Relaxed structures from a DFT study of interstitial Fe in SiC (F-43m)

They can include metastable forms and reference structures, such as a clean host or a free molecule. Learned potentials proposed many of the starting structures, and made any amorphous part.

A periodic cell (C36FeSi36, charge +2), relaxed in r2SCAN:
73
Lattice="0 -4.3567 8.7134 8.7134 0 4.3567 -4.3567 8.7134 0" pbc="T T T"
Si -0.003 0.006 0.004
C 1.091 1.084 1.091
C -1.091 3.265 1.086
Si -2.173 4.38 2.146
Si 2.2 -0.004 2.151
Si 0.017 2.191 2.174
Si 0.01 6.533 2.174
C 1.146 -1.149 3.212
C -1.089 1.084 3.282
C 3.255 1.075 3.271
C 1.094 3.268 3.256
C -1.08 5.431 3.258
C 3.268 5.445 3.263
C 1.088 7.624 3.265
Si 0.114 -0.116 4.241
Si 2.17 2.188 4.335
Si 0.02 4.353 4.336
Si 4.354 -0.01 4.357
Si 6.537 2.149 4.385
Si 4.326 4.358 4.37
Si -2.149 6.505 4.357
Si 2.173 6.539 4.351
C 3.262 -1.095 5.442
Fe -1.088 1.088 5.444
C 1.07 1.086 5.446
C -1.086 3.248 5.444
C 3.24 3.266 5.445
C -3.266 5.446 5.442
C 1.086 5.443 5.443
C 5.446 5.445 5.417
C 3.267 7.627 5.447
C 5.438 1.078 5.458
Si 2.18 -0.02 6.548
Si 6.517 -0.021 6.536
Si 4.326 2.173 6.51
Si 2.193 4.387 6.533
Si -0.006 6.529 6.531
Si 4.356 6.52 6.504
Si 0.014 -2.181 6.553
Si 0.116 2.291 6.648
Si -2.191 4.358 6.551
C 1.095 -1.096 7.628
C 5.437 -1.096 7.62
C -1.086 1.089 7.603
C 3.266 1.09 7.624
C -3.271 3.275 7.628
C 5.389 3.323 7.566
C -1.086 5.441 7.624
C 3.269 5.469 7.622
C 1.147 3.323 7.678
Si 6.42 2.291 8.598
Si 2.182 -2.182 8.714
Si 6.515 -2.171 8.701
Si 0.02 -0.014 8.713
Si 4.355 -0.019 8.699
Si -2.189 2.199 8.704
Si 2.208 2.176 8.741
Si 0.004 4.382 8.734
Si 4.334 4.386 8.717
C 5.45 -3.258 9.816
C 3.273 -1.091 9.804
C 7.625 -1.071 9.803
C 1.093 1.089 9.795
C 5.462 1.089 9.802
C -1.075 3.261 9.788
C 3.28 3.274 9.81
Si 4.332 -2.2 10.894
Si 2.183 0.003 10.885
Si 4.359 2.197 10.909
Si 2.179 4.359 10.9
Si 6.421 -0.114 11.005
C 7.622 -3.263 11.984
C 5.391 -1.146 12.038

A periodic cell (C36FeSi36, charge +4, atomic moments summing to 3.4 μB), relaxed in r2SCAN:
73
Lattice="0 -4.3567 8.7134 8.7134 0 4.3567 -4.3567 8.7134 0" pbc="T T T"
C 1.101 1.075 1.068
C -1.093 3.249 1.071
Si 2.177 -0.006 2.179
Si 0.012 2.158 2.15
Si -2.17 4.339 2.159
Si 0.019 6.52 2.179
C 1.089 -1.098 3.245
C -1.072 1.056 3.222
C 1.089 3.246 3.248
C -1.093 5.433 3.247
C 3.268 1.072 3.252
C 3.24 5.417 3.268
C 1.095 7.613 3.255
Si 0.008 -0.026 4.331
Si 4.355 -0.022 4.339
Si 2.198 2.161 4.326
Si 4.35 4.333 4.345
Si 0.035 4.37 4.304
Si -2.173 6.535 4.324
Si 8.679 0.013 4.373
Si 6.532 2.14 4.357
Si 2.163 6.524 4.35
C 3.272 -1.108 5.425
C 1.117 1.058 5.41
C 5.442 1.068 5.43
C -1.073 3.28 5.41
C 3.263 3.255 5.421
C 1.088 5.43 5.436
C 5.429 5.421 5.449
C -3.277 5.453 5.406
C 3.269 7.604 5.429
Si 0.002 -2.202 6.522
Si 2.195 -0.04 6.514
Si 6.524 -0.032 6.502
Fe -2.179 2.146 6.514
Si 0.178 2.158 6.519
Si 4.342 2.153 6.494
Si 2.197 4.35 6.51
Si -2.174 4.508 6.514
Si 0.011 6.526 6.508
Si 4.346 6.524 6.534
C 1.092 -1.107 7.602
C 5.454 -1.105 7.606
C -1.065 1.057 7.631
C 3.268 1.078 7.604
C -3.278 3.284 7.622
C 1.115 3.274 7.619
C 5.425 3.267 7.577
C 3.27 5.43 7.604
C -1.069 5.458 7.623
Si 6.527 2.155 8.514
Si 2.179 -2.192 8.706
Si 6.529 -2.219 8.679
Si 0.037 -0.058 8.731
Si 4.318 -0.062 8.655
Si 2.18 2.153 8.695
Si 0.009 4.346 8.703
Si 4.351 4.346 8.686
Si -2.17 2.165 8.874
C 5.443 -3.277 9.784
C 3.267 -1.102 9.792
C 7.637 -1.129 9.765
C 1.089 1.08 9.785
C 5.422 1.053 9.763
C -1.069 3.275 9.815
C 3.243 3.276 9.771
Si 4.34 -2.219 10.871
Si 6.528 -0.205 10.871
Si 2.169 -0.032 10.871
Si 4.179 2.162 10.871
Si 2.159 4.353 10.88
C 7.624 -3.28 11.96
C 5.427 -1.133 11.981

A periodic cell (C36FeSi36, atomic moments summing to 1.8 μB), relaxed in r2SCAN:
73
Lattice="0 -4.3567 8.7134 8.7134 0 4.3567 -4.3567 8.7134 0" pbc="T T T"
C 1.093 1.094 1.092
C -1.084 3.256 1.101
Si 2.181 0.01 2.18
Si 0.009 2.176 2.182
Si -2.17 4.346 2.188
Si 0.023 6.536 2.184
C 1.09 -1.082 3.257
C -1.081 1.077 3.254
C 3.272 1.088 3.266
C 1.1 3.26 3.255
C 3.246 5.427 3.276
C -1.08 5.452 3.255
C 1.103 7.628 3.27
Si 2.185 2.179 4.348
Si 0.028 4.367 4.331
Si -2.172 6.549 4.335
Si -0.003 0.001 4.355
Si 4.362 0.002 4.354
Si 8.689 0.028 4.381
Si 6.532 2.182 4.365
Si 4.359 4.359 4.357
Si 2.184 6.541 4.36
C 3.273 -1.093 5.435
C 1.1 1.077 5.43
C 5.445 1.088 5.448
C -1.024 3.315 5.381
C 3.266 3.267 5.442
C 1.1 5.45 5.435
C -3.278 5.474 5.418
C 5.438 5.427 5.472
C 3.265 7.626 5.45
Si -0.001 -2.174 6.535
Si 2.179 -0.013 6.526
Si 6.53 -0.005 6.535
Si 0.062 2.172 6.53
Si 4.349 2.175 6.53
Si 2.184 4.363 6.527
Si -2.137 4.482 6.489
Si 0.015 6.538 6.518
Si 4.353 6.54 6.54
Fe -2.263 2.253 6.616
C 1.101 -1.108 7.622
C 5.446 -1.099 7.609
C 3.255 1.082 7.608
C 1.094 3.274 7.62
C 5.437 3.266 7.621
C 3.268 5.446 7.62
C -1.065 5.47 7.627
C -1.012 1.023 7.677
C -3.323 3.337 7.68
Si 2.183 -2.184 8.715
Si 6.531 -2.182 8.704
Si 0.026 -0.027 8.727
Si 4.34 -0.027 8.684
Si 2.17 2.171 8.7
Si 6.53 2.166 8.652
Si 0.003 4.359 8.707
Si 4.356 4.357 8.709
Si -2.13 2.134 8.834
C 5.388 1.017 9.726
C 5.444 -3.264 9.798
C 3.264 -1.101 9.797
C 7.627 -1.098 9.791
C 1.104 1.082 9.808
C -1.064 3.28 9.827
C 3.242 3.278 9.782
Si 4.242 2.132 10.842
Si 4.354 -2.181 10.887
Si 6.532 -0.056 10.887
Si 2.181 -0.018 10.886
Si 2.174 4.369 10.89
C 7.616 -3.256 11.98
C 5.438 -1.095 11.987

A periodic cell (C36FeSi36, charge -2), relaxed in r2SCAN:
73
Lattice="0 -4.3567 8.7134 8.7134 0 4.3567 -4.3567 8.7134 0" pbc="T T T"
Si -0.004 0.009 0.005
C 1.095 1.09 1.093
C -1.073 3.248 1.1
Si 2.185 -0.003 2.168
Si 0.014 2.167 2.182
Si -2.167 4.35 2.169
Si 0.021 6.532 2.158
C -1.078 1.067 3.249
C 1.111 3.259 3.245
C -1.072 5.453 3.237
C 1.095 -1.094 3.252
C 3.278 1.078 3.259
C 3.268 5.43 3.268
C 1.106 7.62 3.259
Si 4.367 -0.01 4.348
Si 2.185 2.172 4.341
Si 0.022 4.36 4.33
Si 4.374 4.359 4.343
Si -2.171 6.525 4.335
Si -0.004 -0.005 4.353
Si 6.539 2.178 4.362
Si 2.196 6.533 4.352
C 3.279 -1.11 5.429
C 1.107 1.066 5.423
C 5.448 1.077 5.446
C -1.001 3.329 5.354
C 3.272 3.259 5.429
C -3.266 5.447 5.424
C 1.111 5.448 5.425
C 5.447 5.433 5.449
C 3.264 7.619 5.446
Si 0.008 -2.188 6.527
Si 2.179 -0.023 6.518
Si 6.537 -0.015 6.534
Fe -2.165 2.171 6.523
Si 0.051 2.169 6.522
Si 4.353 2.17 6.527
Si -2.167 4.388 6.521
Si 2.188 4.354 6.52
Si 0.013 6.513 6.516
Si 4.359 6.53 6.527
C 1.109 -1.121 7.619
C 5.444 -1.111 7.603
C 3.258 1.068 7.598
C 1.112 3.265 7.618
C 5.441 3.266 7.602
C -1.068 5.44 7.619
C 3.274 5.434 7.614
C -1.002 1.004 7.691
C -3.339 3.33 7.69
Si 2.19 -2.204 8.707
Si 6.539 -2.187 8.697
Si 0.023 -0.022 8.716
Si 4.355 -0.021 8.692
Si -2.168 2.172 8.745
Si 2.19 2.166 8.701
Si 6.541 2.172 8.66
Si 0.005 4.342 8.693
Si 4.37 4.343 8.71
C 5.373 1.009 9.723
C 5.45 -3.272 9.79
C 3.271 -1.113 9.786
C 7.635 -1.112 9.784
C 1.121 1.074 9.804
C -1.068 3.272 9.803
C 3.263 3.27 9.788
Si 4.362 -2.186 10.879
Si 6.54 -0.05 10.883
Si 2.204 -0.015 10.882
Si 4.325 2.175 10.883
Si 2.187 4.362 10.883
C 7.616 -3.255 11.978
C 5.441 -1.111 11.984

A periodic cell (C36FeSi36, charge -1, atomic moments summing to 1 μB), relaxed in r2SCAN:
73
Lattice="0 -4.3567 8.7134 8.7134 0 4.3567 -4.3567 8.7134 0" pbc="T T T"
C 1.088 1.094 1.097
C -1.082 3.257 1.103
Si 2.181 0.005 2.175
Si 0.005 2.176 2.186
Si -2.171 4.354 2.179
Si 0.017 6.54 2.173
C 1.087 -1.084 3.257
C -1.089 1.08 3.258
C 3.272 1.088 3.264
C 1.103 3.264 3.254
C 3.259 5.442 3.271
C -1.078 5.456 3.251
C 1.098 7.629 3.268
Si 2.182 2.179 4.348
Si 0.023 4.363 4.336
Si -2.175 6.541 4.337
Si -0.009 0.001 4.357
Si 4.36 0 4.354
Si 8.699 0.015 4.377
Si 6.532 2.184 4.368
Si 4.364 4.366 4.353
Si 2.185 6.543 4.358
C 3.273 -1.099 5.435
C 1.107 1.067 5.425
C 5.441 1.087 5.449
C -0.994 3.315 5.396
C 3.265 3.268 5.438
C -3.283 5.471 5.422
C 1.101 5.452 5.433
C 5.437 5.431 5.465
C 3.257 7.627 5.453
Si -0.005 -2.174 6.537
Si 2.176 -0.018 6.526
Si 6.526 -0.005 6.537
Fe -2.211 2.217 6.533
Si 0.078 2.165 6.531
Si 4.347 2.177 6.53
Si -2.186 4.445 6.511
Si 2.181 4.362 6.528
Si 0.008 6.527 6.52
Si 4.351 6.538 6.536
C 1.097 -1.108 7.626
C 5.439 -1.104 7.607
C 3.252 1.08 7.607
C 1.103 3.275 7.629
C 5.435 3.274 7.611
C 3.265 5.444 7.622
C -1.076 5.46 7.624
C -1.007 1.031 7.685
C -3.292 3.332 7.726
Si 2.178 -2.19 8.716
Si 6.53 -2.179 8.706
Si 0.017 -0.013 8.726
Si 4.34 -0.026 8.69
Si 2.179 2.173 8.711
Si 6.511 2.172 8.663
Si 0.003 4.359 8.706
Si 4.36 4.354 8.714
Si -2.176 2.172 8.792
C 5.371 1.004 9.724
C 5.443 -3.261 9.8
C 3.259 -1.104 9.796
C 7.624 -1.097 9.793
C 1.107 1.084 9.81
C -1.067 3.28 9.814
C 3.254 3.28 9.796
Si 4.355 -2.175 10.887
Si 2.189 -0.007 10.887
Si 6.53 -0.044 10.892
Si 4.3 2.156 10.852
Si 2.176 4.371 10.891
C 7.612 -3.255 11.986
C 5.436 -1.098 11.992

A periodic cell (C36FeSi36, charge -1, atomic moments summing to 2 μB), relaxed in r2SCAN:
73
Lattice="0 -4.3567 8.7134 8.7134 0 4.3567 -4.3567 8.7134 0" pbc="T T T"
C 1.095 1.095 1.092
C -1.084 3.255 1.102
Si 2.18 0.009 2.179
Si 0.01 2.175 2.184
Si -2.171 4.348 2.188
Si 0.025 6.536 2.184
C 1.089 -1.083 3.258
C -1.081 1.078 3.256
C 3.272 1.087 3.264
C 1.102 3.26 3.255
C 3.245 5.428 3.275
C -1.08 5.452 3.255
C 1.103 7.628 3.271
Si 2.186 2.177 4.349
Si 0.029 4.369 4.33
Si -2.171 6.548 4.336
Si -0.002 0.002 4.355
Si 4.361 0.003 4.354
Si 8.686 0.032 4.385
Si 6.53 2.183 4.366
Si 4.357 4.359 4.356
Si 2.184 6.54 4.362
C 3.274 -1.093 5.434
C 1.101 1.078 5.431
C 5.445 1.089 5.447
C -1.028 3.313 5.375
C 3.266 3.267 5.441
C 1.101 5.449 5.435
C -3.277 5.475 5.42
C 5.437 5.427 5.472
C 3.264 7.627 5.451
Si -0.001 -2.173 6.535
Si 2.179 -0.012 6.525
Si 6.53 -0.002 6.533
Si 0.06 2.173 6.53
Si 4.345 2.173 6.529
Si 2.184 4.363 6.526
Si -2.134 4.483 6.487
Si 0.016 6.54 6.517
Si 4.351 6.539 6.539
Fe -2.27 2.264 6.63
C 1.105 -1.109 7.624
C 5.448 -1.099 7.609
C 3.254 1.08 7.61
C 1.093 3.273 7.619
C 5.434 3.266 7.619
C 3.268 5.444 7.622
C -1.062 5.469 7.626
C -1.015 1.013 7.676
C -3.326 3.345 7.682
Si 2.187 -2.184 8.715
Si 6.532 -2.182 8.704
Si 0.028 -0.031 8.73
Si 4.342 -0.027 8.682
Si 2.168 2.171 8.7
Si 6.53 2.169 8.652
Si 0.004 4.358 8.708
Si 4.355 4.357 8.712
Si -2.126 2.13 8.835
C 5.398 1.016 9.723
C 5.446 -3.265 9.798
C 3.265 -1.1 9.795
C 7.628 -1.098 9.791
C 1.104 1.08 9.807
C -1.064 3.277 9.827
C 3.238 3.277 9.782
Si 4.24 2.13 10.837
Si 4.353 -2.181 10.885
Si 6.533 -0.057 10.888
Si 2.181 -0.017 10.885
Si 2.174 4.37 10.891
C 7.615 -3.253 11.982
C 5.435 -1.095 11.984

A periodic cell (C36FeSi36, charge +1, atomic moments summing to 0.9 μB), relaxed in r2SCAN:
73
Lattice="0 -4.3567 8.7134 8.7134 0 4.3567 -4.3567 8.7134 0" pbc="T T T"
Si -0.033 0.064 0.056
C 1.103 1.112 1.105
C -1.088 3.262 1.091
Si 2.185 0.013 2.185
Si 0.007 2.186 2.183
Si -2.171 4.343 2.192
Si 2.16 4.328 2.169
Si 0.025 6.532 2.192
C -1.075 1.079 3.248
C 1.094 -1.08 3.255
C 3.276 1.089 3.267
C 1.093 3.258 3.263
C -1.081 5.444 3.263
C 3.235 5.417 3.271
C 1.103 7.625 3.272
Si 2.189 2.177 4.348
Si 0.021 4.359 4.339
Si -2.171 6.554 4.332
Si 0.002 -0.002 4.35
Si 4.364 0.002 4.354
Si 6.53 2.179 4.363
Si 4.359 4.354 4.356
Si 2.181 6.542 4.356
C 3.277 -1.093 5.433
C 1.102 1.076 5.428
C 5.447 1.088 5.446
C -1.048 3.281 5.42
C 3.268 3.266 5.44
C 1.098 5.444 5.436
C -3.272 5.476 5.412
C 3.27 7.624 5.448
C 5.438 5.422 5.476
Si 0.004 -2.178 6.531
Si 2.183 -0.014 6.522
Si 6.533 -0.003 6.531
Si 0.071 2.173 6.525
Si 4.35 2.173 6.525
Si 2.188 4.362 6.526
Si -2.125 4.509 6.482
Si 0.023 6.545 6.516
Si 4.357 6.54 6.543
Fe -2.417 2.292 6.692
C 1.1 -1.104 7.617
C 5.457 -1.097 7.61
C -1.032 1.052 7.634
C 3.261 1.08 7.61
C 1.092 3.275 7.614
C 5.439 3.262 7.62
C 3.271 5.443 7.618
C -1.053 5.485 7.63
C -3.228 3.45 7.736
Si 6.531 2.162 8.636
Si 2.186 -2.176 8.714
Si 6.537 -2.188 8.703
Si 0.019 -0.03 8.712
Si 4.342 -0.038 8.674
Si 2.159 2.167 8.687
Si 0.009 4.361 8.708
Si 4.361 4.356 8.706
Si -2.11 2.109 8.864
C 5.437 1.01 9.721
C 5.451 -3.268 9.8
C 3.269 -1.094 9.8
C 7.633 -1.103 9.791
C 1.09 1.08 9.796
C -1.06 3.28 9.834
C 3.239 3.269 9.775
Si 4.189 2.042 10.762
Si 4.355 -2.186 10.886
Si 6.529 -0.08 10.881
Si 2.175 4.359 10.893
C 7.617 -3.259 11.977
C 5.439 -1.097 11.984

A periodic cell (C36FeSi36, charge +3, atomic moments summing to 0.8 μB), relaxed in r2SCAN:
73
Lattice="0 -4.3567 8.7134 8.7134 0 4.3567 -4.3567 8.7134 0" pbc="T T T"
C 1.097 1.073 1.069
C -1.097 3.251 1.071
Si 2.179 -0.005 2.177
Si 0.006 2.163 2.152
Si -2.174 4.344 2.162
Si 0.017 6.522 2.177
C 1.091 -1.101 3.246
C -1.076 1.061 3.231
C 1.089 3.244 3.247
C -1.094 5.433 3.244
C 3.269 1.071 3.253
C 3.244 5.417 3.26
C 1.094 7.609 3.253
Si 0.011 -0.02 4.333
Si 4.359 -0.019 4.338
Si 2.196 2.164 4.326
Si 4.349 4.338 4.346
Si 0.027 4.363 4.303
Si -2.17 6.536 4.327
Si 2.166 6.526 4.346
Si 8.678 0.007 4.368
Si 6.534 2.144 4.355
C 3.275 -1.108 5.426
C 1.118 1.06 5.415
C 5.443 1.068 5.431
C -1.068 3.286 5.423
C 3.263 3.253 5.424
C 1.089 5.425 5.433
C 5.431 5.424 5.444
C -3.278 5.454 5.407
C 3.268 7.602 5.428
Si 0.002 -2.202 6.527
Si 2.199 -0.035 6.516
Si 6.529 -0.027 6.503
Fe -2.182 2.14 6.517
Si 0.159 2.153 6.526
Si 4.347 2.159 6.498
Si 2.194 4.35 6.512
Si -2.174 4.497 6.515
Si 0.011 6.525 6.505
Si 4.349 6.527 6.533
C 1.093 -1.106 7.601
C 5.457 -1.108 7.604
C -1.061 1.065 7.629
C 3.275 1.076 7.61
C -3.269 3.286 7.628
C 1.114 3.267 7.617
C 5.433 3.266 7.582
C 3.27 5.429 7.604
C -1.069 5.458 7.623
Si 6.507 2.139 8.544
Si 2.175 -2.193 8.704
Si 6.529 -2.218 8.683
Si 0.029 -0.056 8.725
Si 4.326 -0.066 8.662
Si 2.181 2.155 8.696
Si 0.007 4.344 8.702
Si 4.353 4.346 8.688
Si -2.173 2.168 8.853
C 5.409 1.073 9.742
C 5.443 -3.283 9.784
C 3.265 -1.107 9.792
C 7.637 -1.128 9.766
C 1.084 1.076 9.78
C -1.074 3.269 9.812
C 3.247 3.271 9.775
Si 4.343 -2.217 10.869
Si 6.535 -0.191 10.874
Si 2.166 -0.031 10.869
Si 4.203 2.145 10.853
Si 2.162 4.35 10.879
C 7.619 -3.284 11.959
C 5.428 -1.127 11.978

A periodic cell (C36FeSi36, charge +1, atomic moments summing to 0.9 μB), relaxed in r2SCAN:
73
Lattice="0 -4.3567 8.7134 8.7134 0 4.3567 -4.3567 8.7134 0" pbc="T T T"
C 1.154 1.028 1.032
C -1.088 3.259 1.071
Si 0.124 2.079 2.067
Si -2.297 4.447 2.067
Si 2.211 -0.031 2.183
Si 0.019 6.513 2.168
C 1.096 -1.092 3.271
C -1.084 1.112 3.273
C 3.274 1.076 3.268
Fe -1.084 3.265 3.269
C 1.126 3.26 3.27
C -1.084 5.416 3.267
C 3.252 5.449 3.27
C 1.089 7.616 3.267
Si 4.329 4.348 4.337
Si 0.015 0.008 4.371
Si 4.359 -0.01 4.357
Si 2.193 2.165 4.363
Si 6.527 2.163 4.355
Si -2.181 6.52 4.368
Si 2.198 6.561 4.359
Si 0.128 4.446 4.472
C 3.273 -1.1 5.446
C 5.438 1.087 5.446
C -3.268 5.44 5.45
C 5.389 5.501 5.389
C 3.27 7.65 5.449
C 1.102 1.086 5.453
C -1.077 3.266 5.464
C 3.269 3.265 5.45
C 1.153 5.5 5.506
Si 0.002 -2.181 6.537
Si 2.185 -0.009 6.535
Si 6.526 0.02 6.532
Si 0.017 2.169 6.542
Si 4.348 2.168 6.535
Si -2.175 4.365 6.533
Si 4.338 6.563 6.543
Si 4.366 -2.156 6.558
Si 2.21 4.352 6.566
C 1.095 -1.099 7.621
C 5.456 -1.076 7.637
C -1.086 1.082 7.623
C 3.269 1.079 7.627
C -3.265 3.266 7.606
C 1.102 3.262 7.628
C 5.414 3.263 7.628
C -1.069 5.439 7.616
C 3.279 5.455 7.636
Si 2.207 -2.181 8.687
Si 6.539 -2.174 8.722
Si 0.012 -0.003 8.708
Si 4.336 -0.023 8.716
Si -2.169 2.194 8.686
Si 2.185 2.171 8.716
Si 0.015 4.35 8.713
Si 4.351 4.36 8.727
Si 6.42 2.082 8.829
C 5.45 -3.27 9.803
C 3.264 -1.107 9.803
C 7.629 -1.086 9.806
C 1.098 1.075 9.796
C -1.073 3.247 9.799
C 3.264 3.263 9.807
C 5.39 1.031 9.863
Si 4.357 -2.19 10.892
Si 2.185 -0.002 10.883
Si 6.54 -0.027 10.919
Si 4.332 2.183 10.91
Si 2.175 4.354 10.891
C 7.624 -3.271 11.98
C 5.438 -1.102 11.989
Si 4.359 4.343 13.044

A periodic cell (C72FeSi72, charge +2), relaxed in r2SCAN:
145
Lattice="-8.7134 -6.535 6.535 -8.7134 -6.535 -6.535 8.7134 -6.535 6.535" pbc="T T T"
Si -6.536 -6.531 -4.354
C -7.624 -7.624 -3.269
C -5.446 -5.444 -3.267
Si -13.073 -10.889 -2.177
Si -8.708 -10.887 -2.182
Si -10.898 -8.715 -2.184
Si -6.533 -8.71 -2.181
Si -4.356 -6.531 -2.181
C -9.791 -11.967 -1.086
C -5.447 -11.981 -1.087
C -11.981 -9.801 -1.09
C -7.62 -9.797 -1.087
C -3.273 -9.809 -1.087
C -9.815 -7.619 -1.103
C -5.446 -7.623 -1.086
C -3.267 -5.445 -1.089
Si 0.001 -13.066 0.003
Si -13.074 -13.039 0.031
Si -10.892 -10.887 0.001
Si -6.55 -10.906 -0.003
Si -2.152 -10.891 -0.032
Si -8.741 -8.714 -0.032
Si -4.344 -8.7 -0.004
Si 0 -8.719 0.001
Si -6.532 -6.504 -0.031
Si -2.18 -6.531 -0.004
Si -4.356 -4.353 -0.004
Si -0.027 -4.355 0.031
Si -2.179 -2.183 -0.003
C -3.211 -12.041 1.03
C -7.682 -7.565 1.029
C -9.791 -14.154 1.102
C -5.448 -14.154 1.089
C -11.975 -11.968 1.101
C -7.628 -11.983 1.086
C 1.088 -11.981 1.089
C -9.796 -9.798 1.089
C -5.446 -9.803 1.109
C -1.096 -9.807 1.09
C -3.266 -7.622 1.085
C 1.083 -7.636 1.101
C -1.102 -5.45 1.102
C -5.446 -5.448 1.089
C -3.269 -3.267 1.088
C 1.095 -3.271 1.084
C -1.077 -1.102 1.083
Si -4.24 -11.009 2.06
Si -6.652 -8.595 2.06
Si -8.708 -15.251 2.182
Si -13.073 -15.245 2.181
Si -10.893 -13.069 2.183
Si -6.551 -13.071 2.165
Si -2.151 -13.101 2.179
Si -13.07 -10.885 2.184
Si -8.717 -10.906 2.165
Si 0.002 -10.892 2.177
Si -10.894 -8.713 2.177
Si -2.178 -8.7 2.163
Si 2.178 -8.72 2.184
Si -4.343 -6.532 2.163
Si -0.001 -6.536 2.182
Si -2.186 -4.353 2.181
Si 2.18 -4.359 2.179
Si 0.006 -2.182 2.18
C -11.982 -14.159 3.269
C -7.62 -14.156 3.273
C -3.274 -14.156 3.261
C -9.797 -11.98 3.273
C -5.446 -11.96 3.267
C -1.095 -11.98 3.262
C -11.975 -9.802 3.267
C -7.603 -9.802 3.267
Fe -5.446 -9.802 3.267
C -3.289 -9.803 3.268
C 1.083 -9.802 3.267
C -9.796 -7.625 3.262
C -5.446 -7.645 3.267
C -1.097 -7.626 3.27
C 3.267 -7.625 3.266
C -3.273 -5.448 3.272
C 1.089 -5.446 3.266
C -1.089 -3.267 3.266
C 3.267 -3.268 3.267
Si 2.177 -10.884 4.35
Si 4.356 -8.719 4.349
Si -10.898 -15.253 4.354
Si -6.534 -15.251 4.359
Si -8.741 -13.101 4.356
Si -4.344 -13.073 4.371
Si 0 -13.068 4.352
Si -10.894 -10.892 4.357
Si -2.176 -10.906 4.37
Si -8.715 -8.698 4.371
Si 0.001 -8.712 4.356
Si -6.548 -6.531 4.371
Si -2.152 -6.504 4.355
Si 2.176 -6.538 4.352
Si 4.354 -4.359 4.353
Si -6.652 -11.009 4.474
Si -4.24 -8.595 4.474
C -7.624 -16.339 5.446
C -5.447 -14.157 5.446
C -3.266 -11.983 5.447
C 1.083 -11.968 5.433
C -9.796 -9.807 5.444
C -5.446 -9.803 5.425
C -1.096 -9.797 5.444
C 3.267 -9.801 5.444
C -7.626 -7.621 5.447
C 1.087 -7.623 5.444
C 5.45 -7.636 5.433
C -5.445 -5.448 5.446
C -9.815 -14.173 5.451
C -7.681 -12.04 5.505
C -3.211 -7.564 5.505
Si -6.537 -17.424 6.538
Si -4.355 -15.251 6.538
Si -2.18 -13.073 6.538
Si -4.342 -10.905 6.538
Si 0 -10.886 6.533
Si -6.548 -8.697 6.536
Si 2.175 -8.715 6.531
Si 4.352 -6.565 6.504
Si 0 -6.538 6.531
Si -6.532 -13.101 6.565
Si -2.152 -8.714 6.566
C -5.446 -16.337 7.625
C -3.266 -14.159 7.623
C -5.446 -11.981 7.62
C -1.102 -11.967 7.618
C -3.272 -9.796 7.622
C 1.089 -9.801 7.623
C -5.446 -7.623 7.621
Si -4.356 -13.074 8.715
Si -0.028 -13.039 8.714
Si -2.185 -10.887 8.716
Si 2.18 -10.889 8.71
Si 4.352 -8.714 8.709
C -3.269 -11.981 9.801
C 1.094 -11.984 9.797
C -1.09 -9.803 9.802
C 3.267 -9.802 9.801
Si -2.179 -13.072 10.886
Si 0.006 -10.889 10.887
C -1.077 -11.986 11.967
